Crystal record: RhPd2In6 (P-3m1)

The starting structure is a calculated one from the Alexandria database (agm005751181).

How was it computed?
r2SCAN: meta-GGA DFT (our DFT code), gave the structure
PBEsol: plane-wave DFT (our DFT code), relaxed for itself
PET-MAD-S 1.6: machine-learned potential, relaxed for itself

Computing times, on virtual CPUs of a shared AMD EPYC server
Method | k-points | One run
r2SCAN (our DFT code) | 8×8×3 | 53 s on 1 CPU
r2SCAN (VASP) | 8×8×3 | not given
PBEsol (our DFT code) | 8×8×3 | 28 s on 1 CPU
MGGAC (VASP) | 8×8×3 | not given
HSE06 (our DFT code) | 8×8×3 | 62 s on 6 CPUs
PET-MAD-S 1.6 | n/a | under 1 s on 1 CPU
One run is the wall time to compute the 9-atom cell from scratch, at fixed geometry with those k-points, plus any analysis of its bands, orbitals and charges, which differs between methods.

The density of states is a broadened average over interpolated bands, and can be 20% or more from the value at the Fermi level itself.

Where are the atoms?
{"space_group": "P-3m1 (No. 164)", "abc_angstrom": [4.541, 4.541, 10.848], "angles": [90, 90, 120], "sites": [["Rh", "1a", 0, 0, 0], ["Pd", "2d", 0.3333, 0.6667, 0.3326], ["In", "2c", 0, 0, 0.2488], ["In", "2d", 0.3333, 0.6667, 0.076], ["In", "2d", 0.6667, 0.3333, 0.4134]]}

What does the calculation predict?
Property | r2SCAN | PBEsol | PET-MAD-S 1.6
Formation energy (eV/atom) | −0.455 | −0.372 | −0.455
Volume per atom (Å³) | 21.53 | 21.15 | 21.64
Bulk modulus (GPa) | n/a | 97 | 88
Density of states at E_F (states/eV per atom) | 0.41 | 0.43 | n/a
Highest phonon at Γ (cm⁻¹) | n/a | 181 | 169

It has no band gap in r2SCAN. It has none in HSE06 either.

What is known of its stability?
At 0 K, PBEsol finds no imaginary vibration at the zone centre.